Relaxed structures: Hf4ZrN5

In Hf4ZrN5, every Zr atom was replaced by Ti or Nb. Each began in the structure of Hf4ZrN5, and the atoms and the lattice relaxed within its symmetry.

Hf4NbN5 (I4/mmm), unstable to distortion according to a learned potential, relaxed in PBEsol (VASP):
{"group": "I4/mmm", "cell": {"a": 3.157, "c": 22.409}, "sites": [["Hf", "4e", 0, 0, 0.0967], ["Hf", "4e", 0, 0, 0.2996], ["N", "2a", 0, 0, 0], ["N", "4e", 0, 0, 0.1982], ["N", "4e", 0, 0, 0.3992], ["Nb", "2b", 0, 0, 0.5]]}
